Relaxed structures: Au

In pure Au, every Au atom was replaced by Co or Ni. Each began in the structure of Au, and the atoms and the lattice relaxed within its symmetry.

Au (I4/mmm), relaxed in PBEsol (VASP):
{"group": "I4/mmm", "cell": {"a": 3.455, "c": 2.873}, "sites": [["Au", "2a", 0, 0, 0]]}

Au (I4/mmm), relaxed in PBE (GPAW):
{"group": "I4/mmm", "cell": {"a": 3.541, "c": 2.933}, "sites": [["Au", "2a", 0, 0, 0]]}

Au (I4/mmm), relaxed in r2SCAN+rVV10 (VASP):
{"group": "I4/mmm", "cell": {"a": 3.486, "c": 2.885}, "sites": [["Au", "2a", 0, 0, 0]]}

Co (I4/mmm), spin-polarized, unstable to distortion according to a learned potential, relaxed in PBEsol (VASP):
{"group": "I4/mmm", "cell": {"a": 2.836, "c": 2.621}, "sites": [["Co", "2a", 0, 0, 0]]}

Ni (I4/mmm), spin-polarized, unstable to distortion according to a learned potential, relaxed in PBE (GPAW):
{"group": "I4/mmm", "cell": {"a": 2.949, "c": 2.533}, "sites": [["Ni", "2a", 0, 0, 0]]}

Ni (I4/mmm), spin-polarized, unstable to distortion according to a learned potential, relaxed in r2SCAN+rVV10 (VASP):
{"group": "I4/mmm", "cell": {"a": 2.915, "c": 2.48}, "sites": [["Ni", "2a", 0, 0, 0]]}
